Relaxed structures: In8PAs6Sb

One point defect at a time was put into In8PAs6Sb: P-on-As antisite (site 1 of 2); In vacancy (next to 4 As); P-on-In antisite (next to 4 As). The perfect cell has 32 atoms. Its lattice was held, and the atoms relaxed.

In8PAs6Sb (Fmm2), relaxed in r2SCAN:
{"group": "Fmm2", "cell": {"a": 8.684, "b": 17.36, "c": 12.265}, "sites": [["As", "8c", 0, 0.2449, 0.8751], ["As", "16e", 0.2495, 0.1259, 0.625], ["In", "8b", 0.25, 0.25, 0.4989], ["In", "8c", 0, 0.1201, 0.7516], ["In", "8c", 0, 0.1333, 0.2464], ["In", "8d", 0.2348, 0, 0.0031], ["P", "4a", 0, 0, 0.8753], ["Sb", "4a", 0, 0, 0.3746]]}

In8PAs6Sb (Fmm2), relaxed in PBEsol:
{"group": "Fmm2", "cell": {"a": 8.655, "b": 17.3, "c": 12.205}, "sites": [["As", "8c", 0, 0.2447, 0.8751], ["As", "16e", 0.2493, 0.1259, 0.625], ["In", "8b", 0.25, 0.25, 0.4989], ["In", "8c", 0, 0.1199, 0.7516], ["In", "8c", 0, 0.1334, 0.2464], ["In", "8d", 0.2343, 0, 0.0031], ["P", "4a", 0, 0, 0.8753], ["Sb", "4a", 0, 0, 0.3746]]}

A neutral P-on-As antisite (site 1 of 2) in In8PAs6Sb (Fmm2), 32-atom cell, relaxed in r2SCAN:
32
Lattice="-8.684 0 0 0 -8.6802 -6.1324 0 -8.6802 6.1324" pbc="T T T"
P -8.672 -8.689 -4.622
Sb -4.347 -8.688 -4.608
In 0 -10.765 -3.088
In -8.678 -6.605 -3.093
In -4.342 -10.995 -3.023
In -4.344 -6.376 -3.026
As -6.51 -15.188 -1.531
As -2.175 -15.158 -1.533
As -6.517 -10.867 -1.529
As -2.167 -10.867 -1.531
As -6.518 -6.482 -1.531
As -2.165 -6.509 -1.532
P -6.512 -2.187 -1.536
As -2.175 -2.186 -1.538
In -6.513 -13.03 0.018
In -2.169 -13.009 0.031
In -6.384 -8.672 -0.034
In -2.308 -8.691 -0.021
In -6.512 -4.29 -0.026
In -2.17 -4.341 0.007
As -4.348 -12.926 1.547
P -4.353 -8.688 1.547
As -4.35 -4.42 1.515
As -8.675 -4.243 1.516
As -8.677 -13.099 1.551
Sb -8.682 -8.685 1.553
In -4.347 -6.584 3.042
In -8.641 -10.989 3.146
In -4.387 -10.77 3.084
In -8.68 -6.355 3.105
In -6.639 -8.733 6.055
In -2.038 -8.677 6.087

A neutral P-on-As antisite (site 1 of 2) in In8PAs6Sb (Fmm2), 32-atom cell, relaxed in PBEsol:
32
Lattice="-8.6553 0 0 0 -8.6502 -6.1025 0 -8.6502 6.1025" pbc="T T T"
P -8.643 -8.659 -4.6
Sb -4.333 -8.658 -4.587
In 0 -10.723 -3.074
In -8.649 -6.587 -3.078
In -4.327 -10.959 -3.009
In -4.329 -6.353 -3.011
As -6.487 -15.138 -1.523
As -2.169 -15.107 -1.526
As -6.497 -10.828 -1.521
As -2.158 -10.828 -1.524
As -6.498 -6.46 -1.523
As -2.157 -6.488 -1.525
P -6.49 -2.178 -1.529
As -2.169 -2.177 -1.531
In -6.492 -12.985 0.018
In -2.162 -12.964 0.031
In -2.306 -8.662 -0.02
In -6.359 -8.642 -0.032
In -6.49 -4.272 -0.029
In -2.162 -4.327 0.006
As -8.649 -13.056 1.545
As -4.334 -12.879 1.54
P -4.339 -8.659 1.542
Sb 0.001 -8.655 1.544
As -4.337 -4.407 1.507
As -8.646 -4.226 1.508
In -4.333 -6.565 3.027
In -8.61 -10.952 3.132
In -4.376 -10.729 3.071
In -8.651 -6.331 3.089
In -6.62 -8.706 6.025
In -2.026 -8.647 6.058

A neutral In vacancy (next to 4 As) in In8PAs6Sb (Fmm2), 32-atom cell, relaxed in r2SCAN:
{"group": "C2", "cell": {"a": 17.36, "b": 12.265, "c": 8.684, "beta": 90.0}, "sites": [["As", "4c", 0.0041, 0.1413, 0.2267], ["As", "4c", 0.0049, 0.6225, 0.75], ["As", "4c", 0.1115, 0.3598, 0.9971], ["As", "4c", 0.123, 0.8782, 0.5002], ["As", "4c", 0.124, 0.3738, 0.5015], ["As", "4c", 0.1245, 0.8771, 0.0012], ["In", "2a", 0, 0.7483, 0], ["In", "2b", 0, 0.2416, 0.5], ["In", "2b", 0, 0.7483, 0.5], ["In", "4c", 0.1123, 0.0026, 0.7521], ["In", "4c", 0.1155, 0.4881, 0.2412], ["In", "4c", 0.1245, 0.0086, 0.2494], ["In", "4c", 0.1304, 0.4959, 0.7596], ["In", "4c", 0.2461, 0.2583, 0.0161], ["In", "4c", 0.2486, 0.7527, 0.5159], ["P", "4c", 0.25, 0.6248, 0.7527], ["Sb", "4c", 0.2488, 0.6227, 0.2471]]}

A neutral In vacancy (next to 4 As) in In8PAs6Sb (Fmm2), 32-atom cell, relaxed in PBEsol:
{"group": "C2", "cell": {"a": 17.3, "b": 12.205, "c": 8.655, "beta": 90.0}, "sites": [["As", "4c", 0.0045, 0.145, 0.2208], ["As", "4c", 0.0049, 0.6224, 0.7503], ["As", "4c", 0.1062, 0.3546, 0.996], ["As", "4c", 0.1231, 0.879, 0.5002], ["As", "4c", 0.1236, 0.3741, 0.5011], ["As", "4c", 0.1255, 0.8773, 0.0006], ["In", "2a", 0, 0.7491, 0], ["In", "2b", 0, 0.2407, 0.5], ["In", "2b", 0, 0.7488, 0.5], ["In", "4c", 0.111, 0.0042, 0.752], ["In", "4c", 0.1156, 0.487, 0.2375], ["In", "4c", 0.124, 0.0094, 0.2489], ["In", "4c", 0.1304, 0.4947, 0.7624], ["In", "4c", 0.2441, 0.2589, 0.0157], ["In", "4c", 0.2489, 0.7527, 0.5166], ["P", "4c", 0.2498, 0.6245, 0.7538], ["Sb", "4c", 0.2485, 0.6223, 0.2473]]}

A neutral P-on-In antisite (next to 4 As) in In8PAs6Sb (Fmm2), 32-atom cell, spin-polarized, relaxed in r2SCAN:
32
Lattice="-8.684 0 0 0 -8.6802 -6.1324 0 -8.6802 6.1324" pbc="T T T"
Sb -4.346 -8.653 -4.58
P -0.001 -8.668 -4.598
In -4.359 -11.001 -3.054
In -8.667 -10.774 -3.109
In -8.679 -6.583 -3.066
In -4.35 -6.341 -2.985
As -2.169 -10.889 -1.57
As -6.511 -15.181 -1.538
As -6.515 -10.859 -1.538
As -2.163 -6.507 -1.514
As -6.524 -6.422 -1.459
As -6.502 -2.258 -1.459
As -2.179 -2.174 -1.514
In -6.513 -13.02 0.01
In -2.171 -13.02 0.007
In -6.381 -8.674 -0.027
In -2.3 -8.715 -0.04
P -6.513 -4.34 0.006
In -2.171 -4.34 0.009
As 0 -13.11 1.535
As -4.342 -12.931 1.535
P -4.341 -8.692 1.535
As -4.417 -4.428 1.459
As -8.609 -4.252 1.459
Sb -8.68 -8.707 1.553
In -4.359 -6.586 3.024
In -8.676 -11.02 3.148
In -4.347 -10.778 3.067
In -8.667 -6.36 3.078
As -2.173 -6.471 4.562
In -6.645 -8.686 6.105
In -2.042 -8.645 6.092

A neutral P-on-In antisite (next to 4 As) in In8PAs6Sb (Fmm2), 32-atom cell, spin-polarized, relaxed in PBEsol:
32
Lattice="-8.6553 0 0 0 -8.6502 -6.1025 0 -8.6502 6.1025" pbc="T T T"
Sb -4.335 -8.599 -4.55
P -0.002 -8.623 -4.573
In -4.357 -10.958 -3.06
In -8.627 -10.73 -3.109
In -8.652 -6.552 -3.037
In -4.337 -6.298 -2.947
As -2.162 -10.869 -1.593
As -6.493 -10.817 -1.535
As -2.154 -6.504 -1.496
As -2.174 -2.146 -1.496
As -6.505 -6.365 -1.406
As -6.478 -2.285 -1.406
In -2.036 -17.234 -0.037
In -6.492 -12.975 0.007
In -2.164 -12.975 0.001
In -2.292 -8.717 -0.037
In -6.356 -8.647 -0.017
P -6.492 -4.325 0.027
In -2.164 -4.325 -0.011
As -4.43 -4.414 1.414
As -8.553 -4.236 1.414
As -0.001 -13.067 1.524
As -4.327 -12.884 1.524
P -4.325 -8.678 1.53
Sb -8.648 -8.702 1.552
In -4.356 -6.571 2.993
In -8.626 -6.343 3.042
In -4.331 -10.749 3.065
In -8.646 -11.002 3.156
As -2.166 -6.432 4.51
As -6.49 -6.483 4.567
In -6.627 -8.653 6.086
